Orthorhombic ZnSiO3 from first principles

This crystal was derived from MgSiO3 (P21/c) by replacing Mg by Zn.

We optimised the atoms and lattice with plane-wave r2SCAN in our DFT code, keeping the symmetry. We then ran the hybrid PBEsol0 (VASP) on the result. For comparison we relaxed it with PBEsol (our DFT code).

Computing times, on virtual CPUs of a shared Intel Xeon (Granite Rapids) server
Method | k-points | One run
r2SCAN (our DFT code) | 2×3×4 | 2.3 min on 4 CPUs
PBEsol (our DFT code) | 2×3×4 | 2.7 min on 2 CPUs
PBEsol0 (VASP) | 1×1×2 | not given
One run is the wall time to compute the 40-atom cell from scratch, at fixed geometry with those k-points, plus any analysis of its bands, orbitals and charges, which differs between methods.

An atom moved by 1.7 Å as the cell relaxed, so its bonds may not be those that it was built with. The cell's proportions changed by 34% as it relaxed. The relaxed crystal lies within 0.1 Å of the higher symmetry Cmme. In a test of crystals so near a higher symmetry, about one in twenty had stopped over 1 meV per atom short of its minimum. In r2SCAN, the valence edge lies off the points of symmetry and was only roughly located, which at times puts the hole mass 10% or more off.

data_ZnSiO3
_symmetry_space_group_name_H-M 'Pbcm'
_symmetry_Int_Tables_number 57
_cell_length_a 9.36
_cell_length_b 10.868
_cell_length_c 5.475
_cell_angle_alpha 90
_cell_angle_beta 90
_cell_angle_gamma 90
loop_
_atom_site_label
_atom_site_fract_x
_atom_site_fract_y
_atom_site_fract_z
O1 0.5018 0.25 0
O2 0.6449 0.0861 0.25
O3 0.358 0.0865 0.25
O4 0.0038 0.75 0
O5 0.1451 0.4103 0.25
O6 0.1416 0.917 0.25
Zn1 0.25 0.4984 0.0001
Si1 0.0009 0.8307 0.25
Si2 0.5016 0.1693 0.25

At 0 K, the machine-learned potential SevenNet-l3i5 finds a vibration that is very soft or unstable.

Property | r2SCAN | PBEsol0 | PBEsol
Band gap (eV) | 4.04 | 6.10 | 3.45
Formation energy (eV/atom) | −2.444 | n/a | −2.278
Volume per atom (Å³) | 13.93 | n/a | 14.00
Harmonic-mean electron mass (m_e) | 0.473 | n/a | 0.462
Harmonic-mean hole mass (m_e) | 1.55 | n/a | 1.57

In r2SCAN the gap is indirect; the valence edge is mainly O p; the conduction edge is mainly Zn s and O s. r2SCAN+rVV10 in our DFT code has no result, as its relaxation didn't settle in 14 steps. The force field rigid-ion Morse has no result, as it relaxes the crystal to another structure.